Computed properties of IrCo3Ni2 (P-3m1)

The starting structure is that of Co (Fm-3m), with 1/3 of the Co replaced by Ni and 1/6 of the Co replaced by Ir in one ordered arrangement.

How was it computed?
The DFT code relaxed the cell in PBEsol, with the DFT code's soft PAW datasets, plane waves to 420 eV, Gaussian smearing of 0.1 eV. A copy was also relaxed with the machine-learned potential PET-OMat-S.

Computing times, on virtual CPUs of a shared Intel Xeon (Granite Rapids) server
Method | k-points | One run
PBEsol | 18×18×4 | 30 s on 12 CPUs
PET-OMat-S | n/a | under 1 s on 1 CPU
One run is the wall time to compute the 6-atom cell from scratch, at fixed geometry with those k-points, plus any analysis of its bands, orbitals and charges, which differs between methods.

The density of states is a broadened average over interpolated bands, and can be 20% or more from the value at the Fermi level itself. The spins were started parallel, and another order may lie lower.

Where are the atoms?
{"space_group": "P-3m1 (No. 164)", "abc_angstrom": [2.542, 2.542, 12.117], "angles": [90, 90, 120], "sites": [["Co", "1a", 0, 0, 0], ["Co", "2d", 0.3333, 0.6667, 0.1612], ["Ni", "2d", 0.6667, 0.3333, 0.3237], ["Ir", "1b", 0, 0, 0.5]]}

What does the calculation predict?
Property | PBEsol | PET-OMat-S
Formation energy (eV/atom) | 0.080 | 0.066
Spin moment per atom (μB) | 1.09 | n/a
Volume per atom (Å³) | 11.30 | 11.75
Bulk modulus (GPa) | n/a | 219
Density of states at E_F (states/eV per atom) | 1.30 | n/a

It has no band gap in PBEsol, and the states at the Fermi level are mainly Co d and Ni d.

What is known of its stability?
At 0 K, PET-OMat-S finds no imaginary vibration at the zone centre. In PBEsol it is unstable against its elements.